Relaxed structures: Pd6GeSi2

One point defect at a time was put into Pd6GeSi2: Si vacancy; Pd vacancy (4-fold site); Pd vacancy (11-fold site). The perfect cell has 27 atoms. Its lattice was held, and the atoms relaxed.

Pd6GeSi2 (P31m), relaxed in r2SCAN (VASP):
{"group": "P31m", "cell": {"a": 6.546, "c": 3.519}, "sites": [["Ge", "1a", 0, 0, 0.5005], ["Pd", "3c", 0, 0.395, 0.5004], ["Pd", "3c", 0, 0.7261, 0.0005], ["Si", "2b", "1/3", "2/3", 0.9983]]}

Pd6GeSi2 (P31m), relaxed in PBEsol (VASP):
{"group": "P31m", "cell": {"a": 6.546, "c": 3.446}, "sites": [["Ge", "1a", 0, 0, 0.4998], ["Pd", "3c", 0, 0.2752, 0.9996], ["Pd", "3c", 0, 0.6063, 0.4996], ["Si", "2b", "1/3", "2/3", 0.0012]]}

A neutral Si vacancy in Pd6GeSi2 (P31m), 27-atom cell, relaxed in r2SCAN (VASP):
{"group": "R3", "cell": {"a": 11.338, "c": 10.558}, "sites": [["Ge", "9b", 0.0045, 0.3261, 0.8417], ["Pd", "9b", 0.0747, 0.838, 0.8443], ["Pd", "9b", 0.0763, 0.5718, 0.8232], ["Pd", "9b", 0.0869, 0.5761, 0.1625], ["Pd", "9b", 0.1757, 0.0688, 0.321], ["Pd", "9b", 0.1925, 0.0677, 0.6642], ["Pd", "9b", 0.1974, 0.4543, 0.678], ["Si", "3a", 0, 0, 0.1411], ["Si", "3a", 0, 0, 0.505], ["Si", "9b", 0.0111, 0.67, 0.3325]]}

A neutral Si vacancy in Pd6GeSi2 (P31m), 27-atom cell, relaxed in PBEsol (VASP):
{"group": "R3", "cell": {"a": 11.337, "c": 10.337}, "sites": [["Ge", "9b", 0.0037, 0.3267, 0.8421], ["Pd", "9b", 0.0754, 0.571, 0.823], ["Pd", "9b", 0.0759, 0.8395, 0.8454], ["Pd", "9b", 0.0871, 0.576, 0.1617], ["Pd", "9b", 0.1761, 0.0684, 0.3201], ["Pd", "9b", 0.1908, 0.0668, 0.6655], ["Pd", "9b", 0.1981, 0.4545, 0.6779], ["Si", "3a", 0, 0, 0.1393], ["Si", "3a", 0, 0, 0.5044], ["Si", "9b", 0.0117, 0.6695, 0.3325]]}

A neutral Pd vacancy (4-fold site) in Pd6GeSi2 (P31m), 27-atom cell, relaxed in r2SCAN (VASP):
26
Lattice="3.273 -5.669 -3.5194 -6.546 0 -3.5194 3.273 5.669 -3.5194" pbc="T T T"
Ge -0.066 -0.114 -8.725
Pd -1.902 -3.295 -8.498
Pd 1.815 0.023 -7.095
Pd -0.888 1.583 -7.095
Si 0.001 -3.748 -6.941
Si -3.246 -1.873 -6.941
Pd -1.926 -3.335 -5.434
Pd 1.204 -2.256 -5.389
Pd -2.555 -0.086 -5.389
Ge -0.011 -0.019 -5.39
Pd 1.303 2.258 -5.345
Pd 3.968 -0.268 -5.167
Pd -2.216 3.303 -5.167
Si -0.002 -3.719 -3.555
Si -3.22 -1.861 -3.555
Pd -0.863 -1.495 -3.562
Si 3.287 1.881 -3.609
Si -0.014 3.787 -3.609
Pd 1.753 0.053 -3.536
Pd -0.83 1.544 -3.536
Pd 2.359 4.087 -3.521
Pd 2.338 -4.118 -3.444
Pd -4.735 -0.034 -3.444
Pd 1.288 -2.178 -1.761
Pd -2.53 0.026 -1.761
Ge 0.041 0.072 -1.711

A neutral Pd vacancy (4-fold site) in Pd6GeSi2 (P31m), 27-atom cell, relaxed in PBEsol (VASP):
26
Lattice="3.2728 -5.6687 -3.4455 -6.5456 0 -3.4455 3.2728 5.6687 -3.4455" pbc="T T T"
Ge -0.086 -0.149 -8.528
Pd 1.815 0.01 -6.958
Pd -0.899 1.577 -6.958
Si 0.005 -3.746 -6.801
Si -3.247 -1.869 -6.801
Pd -1.922 -3.33 -5.295
Ge -0.034 -0.058 -5.296
Pd 1.289 2.233 -5.251
Pd 1.239 -2.252 -5.25
Pd -2.57 -0.053 -5.25
Pd 3.962 -0.24 -5.09
Pd -2.189 3.311 -5.09
Si 3.278 1.874 -3.557
Si -0.016 3.776 -3.557
Si 0.003 -3.728 -3.453
Si -3.23 -1.862 -3.453
Pd -0.866 -1.5 -3.461
Pd 1.749 0.051 -3.475
Pd -0.83 1.54 -3.475
Pd 2.352 4.074 -3.474
Pd 2.349 -4.113 -3.34
Pd -4.737 -0.023 -3.34
Pd 1.31 -2.15 -1.713
Pd -2.517 0.06 -1.713
Ge 0.051 0.088 -1.664
Pd 1.365 2.364 -1.461

A neutral Pd vacancy (11-fold site) in Pd6GeSi2 (P31m), 27-atom cell, relaxed in r2SCAN (VASP):
26
Lattice="3.273 -5.669 -3.5194 -6.546 0 -3.5194 3.273 5.669 -3.5194" pbc="T T T"
Ge -0.005 -0.009 -8.758
Pd 1.794 -0.02 -7.051
Pd -0.915 1.544 -7.051
Pd -0.938 -1.625 -6.984
Si 3.319 1.883 -6.928
Si -0.028 3.816 -6.928
Pd 1.28 2.216 -5.362
Ge -0.036 -0.062 -5.299
Pd 3.975 -0.051 -5.296
Pd -2.032 3.417 -5.296
Pd 1.195 -2.353 -5.243
Pd -2.635 -0.142 -5.243
Si 3.233 -1.864 -3.57
Pd 1.782 0.042 -3.568
Pd -0.854 1.564 -3.568
Si -3.231 1.868 -3.57
Si 3.275 1.909 -3.608
Si 0.016 3.791 -3.608
Pd 2.38 4.122 -3.584
Pd -0.908 -1.573 -3.495
Pd 2.445 -4.108 -3.441
Pd -4.78 0.063 -3.441
Pd 1.426 -2.144 -1.75
Ge 0.034 0.06 -1.758
Pd -2.57 0.163 -1.75
Pd 1.308 2.265 -1.752

A neutral Pd vacancy (11-fold site) in Pd6GeSi2 (P31m), 27-atom cell, relaxed in PBEsol (VASP):
26
Lattice="3.2728 -5.6687 -3.4455 -6.5456 0 -3.4455 3.2728 5.6687 -3.4455" pbc="T T T"
Ge -0.013 -0.022 -8.56
Pd 1.813 -0.008 -6.906
Pd -0.914 1.566 -6.906
Pd -0.952 -1.65 -6.811
Si 3.323 1.888 -6.787
Si -0.026 3.822 -6.787
Pd 1.283 2.222 -5.251
Pd 3.985 -0.055 -5.17
Ge -0.025 -0.044 -5.204
Pd -2.041 3.424 -5.17
Pd 1.24 -2.321 -5.148
Pd -2.63 -0.087 -5.148
Si 3.225 -1.873 -3.492
Pd -0.913 -1.582 -3.461
Pd 1.782 0.043 -3.498
Pd -0.854 1.564 -3.498
Si -3.235 1.856 -3.492
Si 3.275 1.904 -3.507
Si 0.012 3.788 -3.507
Pd 2.375 4.113 -3.499
Pd 2.437 -4.115 -3.366
Pd -4.782 0.053 -3.366
Pd 1.394 -2.146 -1.725
Ge 0.025 0.043 -1.728
Pd -2.555 0.134 -1.725
Pd 1.3 2.252 -1.713
